Relaxed structures: BiVO4

In BiVO4, one Bi atom in 8 was replaced by Co or Ni. All runs used one cell of 48 atoms, in which the atoms and the lattice relaxed.

BiVO4 (I41/amd), relaxed in BEEF-vdW (VASP):
{"group": "I4_1/amd", "origin": 2, "cell": {"a": 7.422, "c": 6.528}, "sites": [["Bi", "4a", 0, 0.25, 0.875], ["O", "16h", 0, 0.0693, 0.2066], ["V", "4b", 0, 0.25, 0.375]]}

Co substituting for Bi in BiVO4 (I41/amd), 1 in 8, spin-polarized, relaxed in r2SCAN (our DFT code) (doubtful: the result may have an error that comes from the set-up or the analysis):
48
Lattice="0 -7.2403 -6.5134 7.1798 0.036 6.4727 -7.1798 0.036 6.4727" pbc="T T T"
O 0.003 -5.311 -4.367
V 0.003 -6.76 -3.351
O -1.3 -6.91 -2.255
O 1.305 -6.91 -2.255
V 0.003 -3.594 -1.515
O 0.003 -4.937 -0.38
O 0.003 -2.322 -0.317
Bi 0.003 -0.101 -0.087
O -4.901 -7.196 0.433
O 4.907 -7.196 0.433
O -2.404 -3.636 1.065
O 2.41 -3.636 1.065
Bi 0.003 -3.766 1.602
O 0.003 -6.137 2.04
O 0.003 -0.849 2.113
O -3.575 -5.888 2.637
O 3.581 -5.888 2.637
O -3.539 -1.311 2.681
O 3.545 -1.311 2.681
Bi -3.666 -3.583 3.226
Bi 3.671 -3.583 3.226
O -1.308 -3.618 3.701
O 1.313 -3.618 3.701
O -5.811 -3.531 4.009
O 5.817 -3.531 4.009
V 0.003 -3.609 4.799
Bi -3.591 0.023 4.832
Bi 3.597 0.023 4.832
O -3.438 -4.898 5.383
O 3.444 -4.898 5.383
O -3.448 -2.265 5.387
O 3.454 -2.265 5.387
O 0.003 -4.904 5.893
O 0.003 -2.346 5.967
Bi 0.003 0.036 6.415
V -3.419 -3.582 6.482
V 3.425 -3.582 6.482
O -2.274 0.015 6.971
O 2.279 0.015 6.971
O -2.062 -3.546 7.559
O 2.068 -3.546 7.559
Co 0.003 -3.59 7.669
V -3.597 0.037 8.06
V 3.602 0.037 8.06
O 0.003 -1.644 8.538
V 0.003 -0.293 9.595
O -1.305 -0.217 10.695
O 1.311 -0.217 10.695

Co substituting for Bi in BiVO4 (I41/amd), 1 in 8, spin-polarized, relaxed in PBEsol (our DFT code) (doubtful: the result may have an error that comes from the set-up or the analysis):
48
Lattice="0 -7.2406 -6.479 7.174 0.0351 6.4395 -7.174 0.0351 6.4395" pbc="T T T"
O 0.003 -5.305 -4.323
V 0.003 -6.775 -3.329
O -1.299 -6.928 -2.232
O 1.304 -6.928 -2.232
V 0.003 -3.596 -1.506
O 0.003 -4.939 -0.38
O 0.003 -2.323 -0.308
O -4.903 -7.19 0.427
O 4.909 -7.19 0.427
O -2.411 -3.634 1.069
O 2.416 -3.634 1.069
Bi 0.003 -3.762 1.6
O 0.003 -6.132 2.035
O 0.003 -0.858 2.098
O -3.58 -5.884 2.634
O 3.586 -5.884 2.634
O -3.535 -1.305 2.675
O 3.541 -1.305 2.675
Bi -3.66 -3.583 3.218
Bi 3.666 -3.583 3.218
O -1.305 -3.627 3.672
O 1.311 -3.627 3.672
O -5.802 -3.53 3.986
O 5.808 -3.53 3.986
V 0.003 -3.611 4.776
Bi -3.588 0.022 4.805
Bi 3.593 0.022 4.805
O -3.432 -4.896 5.347
O 3.437 -4.896 5.347
O -3.439 -2.264 5.354
O 3.444 -2.264 5.354
O 0.003 -4.904 5.885
O 0.003 -2.326 5.906
Bi 0.003 0.02 6.384
V -3.407 -3.582 6.45
V 3.413 -3.582 6.45
O -2.275 0.016 6.932
O 2.28 0.016 6.932
O -2.042 -3.546 7.517
O 2.047 -3.546 7.517
Co 0.003 -3.626 7.624
V -3.598 0.041 8.02
V 3.604 0.041 8.02
O 0.003 -1.634 8.475
V 0.003 -0.294 9.54
O -1.304 -0.221 10.648
O 1.31 -0.221 10.648
Bi 0.003 -0.031 12.765

Co substituting for Bi in BiVO4 (I41/amd), 1 in 8, spin-polarized, relaxed in BEEF-vdW (VASP) (doubtful: the result may have an error that comes from the set-up or the analysis):
48
Lattice="0 -7.4305 -6.6209 7.2889 0.0285 6.5889 -7.2889 0.0285 6.5889" pbc="T T T"
O 0.003 -5.775 -4.48
V 0.003 -7.213 -3.342
O -1.324 -7.248 -2.263
O 1.329 -7.248 -2.263
V 0.003 -3.676 -1.592
O 0.003 -5.001 -0.428
O 0.003 -2.315 -0.438
O -2.314 -7.379 0.521
O 2.32 -7.379 0.521
O -2.561 -3.735 1.093
O 2.567 -3.735 1.093
Bi 0.003 -3.749 1.607
O 0.003 -6.023 2.169
O 0.003 -1.118 2.224
O -3.684 -6.09 2.728
O 3.69 -6.09 2.728
O -3.682 -1.363 2.768
O 3.687 -1.363 2.768
Bi -3.696 -3.689 3.32
Bi 3.702 -3.689 3.32
O -1.326 -3.652 3.69
O 1.332 -3.652 3.69
O -5.91 -3.668 4.021
O 5.916 -3.668 4.021
V 0.003 -3.602 4.816
Bi -3.653 0.002 4.96
Bi 3.659 0.002 4.96
O -3.461 -5.054 5.479
O 3.467 -5.054 5.479
O -3.454 -2.38 5.486
O 3.46 -2.38 5.486
O 0.003 -2.234 5.802
O 0.003 -4.965 5.927
V -3.38 -3.72 6.588
V 3.386 -3.72 6.588
Bi 0.003 0.026 6.653
O -4.971 -0.049 7.132
O 4.977 -0.049 7.132
O -1.945 -3.721 7.609
O 1.951 -3.721 7.609
Co 0.003 -4.189 7.754
V -3.647 0.002 8.255
V 3.652 0.002 8.255
O 0.003 -1.255 8.735
V 0.003 0.018 9.845
O -1.328 -0.02 10.987
O 1.333 -0.02 10.987
Bi 0.003 -0.053 13.061

Co substituting for Bi in BiVO4 (I41/amd), 1 in 8, spin-polarized, relaxed in HSE06 (our DFT code) (doubtful: the result may have an error that comes from the set-up or the analysis):
48
Lattice="0 -7.2787 -6.5025 7.1869 0.0494 6.4471 -7.1869 0.0494 6.4471" pbc="T T T"
O 0.003 -5.319 -4.342
V 0.003 -6.762 -3.335
O -1.292 -6.922 -2.253
O 1.298 -6.922 -2.253
V 0.003 -3.586 -1.515
O -3.731 -4.961 -1.097
O 3.737 -4.961 -1.097
O 0.003 -4.937 -0.399
O 0.003 -2.325 -0.316
Bi 0.003 -7.216 -0.095
Bi 0.003 -0.121 -0.076
O -2.424 -3.663 1.047
O 2.429 -3.663 1.047
Bi 0.003 -3.814 1.583
O 0.003 -6.123 2.008
O 0.003 -0.79 2.118
O -3.59 -5.936 2.606
O 3.596 -5.936 2.606
O -3.555 -1.323 2.665
O 3.561 -1.323 2.665
Bi -3.678 -3.587 3.205
Bi 3.683 -3.587 3.205
O -1.3 -3.618 3.685
O 1.306 -3.618 3.685
O -5.827 -3.504 3.998
O 5.832 -3.504 3.998
V 0.003 -3.607 4.768
Bi -3.595 0.029 4.818
Bi 3.601 0.029 4.818
O -3.456 -2.294 5.353
O 3.462 -2.294 5.353
O 0.003 -4.899 5.85
O 0.003 -2.366 5.955
V -3.425 -3.602 6.439
V 3.43 -3.602 6.439
O -4.893 0.031 6.92
O 4.899 0.031 6.92
O -2.284 0.028 6.95
O 2.29 0.028 6.95
O -2.071 -3.56 7.5
O 2.077 -3.56 7.5
Co 0.003 -3.626 7.579
V -3.6 0.035 8.031
V 3.605 0.035 8.031
O 0.003 -1.552 8.518
V 0.003 -0.23 9.566
O -1.301 -0.165 10.652
O 1.306 -0.165 10.652

Ni substituting for Bi in BiVO4 (I41/amd), 1 in 8, spin-polarized, relaxed in r2SCAN (our DFT code) (doubtful: the result may have an error that comes from the set-up or the analysis):
48
Lattice="0 -7.3113 -6.5209 7.167 0.0338 6.4827 -7.167 0.0338 6.4827" pbc="T T T"
O -0.004 -5.712 -4.445
V -0.004 -7.067 -3.316
O -1.313 -7.122 -2.233
O 1.304 -7.122 -2.233
V -0.004 -3.621 -1.566
O -0.004 -4.919 -0.41
O -0.004 -2.283 -0.441
Bi -0.004 -0.091 -0.032
O -2.274 -7.243 0.52
O 2.266 -7.243 0.52
O -2.532 -3.671 1.084
O 2.523 -3.671 1.084
Bi -0.004 -3.665 1.591
O -0.004 -5.898 2.139
O -0.004 -1.104 2.161
O -3.622 -5.973 2.708
O 3.613 -5.973 2.708
O -3.637 -1.338 2.747
O 3.628 -1.338 2.747
Bi -3.656 -3.626 3.285
Bi 3.647 -3.626 3.285
O -1.313 -3.558 3.654
O 1.304 -3.558 3.654
O -5.808 -3.612 3.949
O 5.799 -3.612 3.949
V -0.004 -3.541 4.763
Bi -3.6 0.019 4.873
Bi 3.592 0.019 4.873
O -3.396 -4.961 5.401
O 3.387 -4.961 5.401
O -3.394 -2.334 5.418
O 3.385 -2.334 5.418
O -0.004 -4.908 5.829
O -0.004 -2.243 5.832
V -3.315 -3.651 6.499
V 3.306 -3.651 6.499
Bi -0.004 0.028 6.548
O -4.888 -0.033 7.033
O 4.879 -0.033 7.033
O -1.887 -3.658 7.529
O 1.879 -3.658 7.529
Ni -0.004 -4.039 7.573
V -3.584 0.017 8.139
V 3.575 0.017 8.139
O -0.004 -1.219 8.6
V -0.004 0.037 9.704
O -1.323 -0.001 10.822
O 1.314 -0.001 10.822

Ni substituting for Bi in BiVO4 (I41/amd), 1 in 8, spin-polarized, relaxed in PBEsol (our DFT code) (doubtful: the result may have an error that comes from the set-up or the analysis):
48
Lattice="0 -7.314 -6.4831 7.1664 0.0353 6.4435 -7.1664 0.0353 6.4435" pbc="T T T"
O -0.004 -5.734 -4.438
V -0.004 -7.078 -3.304
O -1.311 -7.132 -2.214
O 1.302 -7.132 -2.214
V -0.004 -3.626 -1.566
O -0.004 -4.924 -0.413
O -0.004 -2.29 -0.439
Bi -0.004 -7.268 0.021
Bi -0.004 -0.084 -0.035
O -2.276 -7.237 0.507
O 2.267 -7.237 0.507
O -2.527 -3.669 1.088
O 2.519 -3.669 1.088
Bi -0.004 -3.639 1.577
O -0.004 -5.889 2.117
O -0.004 -1.124 2.144
O -3.628 -5.967 2.698
O 3.619 -5.967 2.698
O -3.644 -1.333 2.738
O 3.635 -1.333 2.738
Bi -3.655 -3.632 3.268
Bi 3.646 -3.632 3.268
O -1.311 -3.542 3.633
O 1.302 -3.542 3.633
O -5.805 -3.615 3.911
O 5.796 -3.615 3.911
V -0.004 -3.541 4.741
Bi -3.597 0.014 4.849
Bi 3.588 0.014 4.849
O -3.402 -4.958 5.361
O 3.393 -4.958 5.361
O -3.392 -2.329 5.386
O 3.383 -2.329 5.386
O -0.004 -4.934 5.781
O -0.004 -2.259 5.835
V -3.315 -3.652 6.463
V 3.306 -3.652 6.463
O -4.887 -0.033 6.987
O 4.879 -0.033 6.987
Ni -0.004 -4.042 7.5
O -1.883 -3.672 7.479
O 1.874 -3.672 7.479
V -3.583 0.024 8.092
V 3.574 0.024 8.092
O -0.004 -1.207 8.544
V -0.004 0.051 9.645
O -1.323 0.012 10.765
O 1.314 0.012 10.765

Ni substituting for Bi in BiVO4 (I41/amd), 1 in 8, spin-polarized, relaxed in BEEF-vdW (VASP) (doubtful: the result may have an error that comes from the set-up or the analysis):
48
Lattice="0 -7.4538 -6.6231 7.2837 0.0361 6.5824 -7.2837 0.0361 6.5824" pbc="T T T"
O -0.004 -5.878 -4.529
V -0.004 -7.233 -3.362
O -1.334 -7.26 -2.273
O 1.325 -7.26 -2.273
Bi -3.664 -7.425 -1.676
Bi 3.655 -7.425 -1.676
V -0.004 -3.688 -1.578
O -0.004 -5.012 -0.416
O -0.004 -2.332 -0.437
Bi -0.004 -7.399 0.044
Bi -0.004 -0.103 -0.025
O -2.314 -7.378 0.53
O 2.305 -7.378 0.53
O -2.595 -3.738 1.097
O 2.586 -3.738 1.097
Bi -0.004 -3.734 1.62
O -0.004 -6.002 2.18
O -0.004 -1.148 2.213
O -3.679 -6.098 2.746
O 3.67 -6.098 2.746
O -3.704 -1.361 2.782
O 3.696 -1.361 2.782
V -0.004 -7.387 3.246
Bi -3.716 -3.683 3.333
Bi 3.708 -3.683 3.333
O -1.334 -3.634 3.693
O 1.325 -3.634 3.693
O -5.905 -3.675 4.031
O 5.896 -3.675 4.031
V -0.004 -3.597 4.816
O -3.455 -5.056 5.485
O 3.446 -5.056 5.485
O -3.44 -2.386 5.501
O 3.431 -2.386 5.501
O -0.004 -2.248 5.833
O -0.004 -4.986 5.899
V -3.362 -3.725 6.59
V 3.353 -3.725 6.59
O -4.964 -0.034 7.152
O 4.955 -0.034 7.152
O -1.916 -3.738 7.631
O 1.907 -3.738 7.631
Ni -0.004 -4.168 7.691
V -3.639 0.018 8.266
V 3.63 0.018 8.266
O -0.004 -1.203 8.758
O -1.342 0.022 11
O 1.333 0.022 11

Ni substituting for Bi in BiVO4 (I41/amd), 1 in 8, spin-polarized, relaxed in HSE06 (our DFT code) (doubtful: the result may have an error that comes from the set-up or the analysis):
48
Lattice="0 -7.3546 -6.5016 7.1711 0.0328 6.4648 -7.1711 0.0328 6.4648" pbc="T T T"
O -0.004 -5.763 -4.439
V -0.004 -7.098 -3.293
O -1.305 -7.133 -2.224
O 1.297 -7.133 -2.224
Bi -3.611 -7.321 -1.653
Bi 3.603 -7.321 -1.653
V -0.004 -3.615 -1.548
O -0.004 -4.916 -0.405
O -0.004 -2.281 -0.429
Bi -0.004 -7.292 0.028
Bi -0.004 -0.121 -0.013
O -2.279 -7.301 0.534
O 2.27 -7.301 0.534
O -2.593 -3.707 1.075
O 2.584 -3.707 1.075
Bi -0.004 -3.718 1.602
O -0.004 -5.909 2.134
O -0.004 -1.079 2.177
O -3.621 -6.067 2.71
O 3.613 -6.067 2.71
O -3.651 -1.37 2.74
O 3.642 -1.37 2.74
V -0.004 -7.276 3.187
Bi -3.659 -3.623 3.296
Bi 3.65 -3.623 3.296
O -1.306 -3.58 3.615
O 1.298 -3.58 3.615
O -5.82 -3.604 3.964
O 5.811 -3.604 3.964
V -0.004 -3.53 4.722
O -3.376 -5.014 5.403
O 3.367 -5.014 5.403
O -3.375 -2.404 5.389
O 3.366 -2.404 5.389
O -0.004 -2.205 5.71
O -0.004 -4.889 5.791
V -3.279 -3.7 6.478
V 3.27 -3.7 6.478
O -4.88 -0.065 7.027
O 4.871 -0.065 7.027
Ni -0.004 -4.13 7.545
O -1.85 -3.686 7.494
O 1.841 -3.686 7.494
V -3.581 -0.017 8.121
V 3.572 -0.017 8.121
O -0.004 -1.159 8.595
O -1.317 0.026 10.793
O 1.308 0.026 10.793
